Crystal record: TaMo3Se8 (Cm)

The starting structure is that of MoSe2 (R3m), with 1/4 of the Mo replaced by Ta in one ordered arrangement.

Our DFT code relaxed the cell in r2SCAN+D3(BJ), with our DFT code's soft PAW datasets, plane waves to 500 eV, Gaussian smearing of 0.1 eV. A copy was also relaxed with rVV10 (our DFT code).

Computing times, on virtual CPUs of a shared Intel Xeon (Granite Rapids) server
Method | k-points | One run
r2SCAN+D3(BJ) (our DFT code) | 9×9×3 | 3.3 min on 6 CPUs
r2SCAN+D3(BJ) (VASP) | 9×9×3 | not given
rVV10 (our DFT code) | 9×9×3 | 2.3 min on 6 CPUs
r2SCAN+SOC (our DFT code) | 9×9×3 | 13 min on 8 CPUs
One run is the wall time to compute the 12-atom cell from scratch, at fixed geometry with those k-points, plus any analysis of its bands, orbitals and charges, which differs between methods.

The density of states is a broadened average over interpolated bands, and can be 20% or more from the value at the Fermi level itself.

The crystal is monoclinic (Cm). Its primitive cell in POSCAR format:
TaMo3Se8
1.0
0 -3.3492 0
-6.4572 1.6746 0.0751
1.6074 0 -11.4968
Se Mo Ta
8 3 1
Direct
0.6283 0.2566 0.1068
0.3715 0.7429 0.0643
0.1289 0.2578 0.3535
0.8717 0.7434 0.3109
0.6311 0.2622 0.6016
0.3698 0.7396 0.5579
0.1279 0.2559 0.8579
0.8718 0.7437 0.8146
0.0001 0.0002 0.1675
0.5005 0.001 0.4133
0.4998 0.9996 0.921
0.0005 0.0011 0.6643

Property | r2SCAN+D3(BJ) | rVV10
Formation energy (eV/atom) | −0.792 | −0.626
Volume per atom (Å³) | 20.69 | 21.55
Density of states within 0.4 eV of E_F (states/eV per atom) | 0.31 | 0.37

It has no band gap in r2SCAN+D3(BJ), and the states at the Fermi level are mainly Mo d, Ta d and Se p.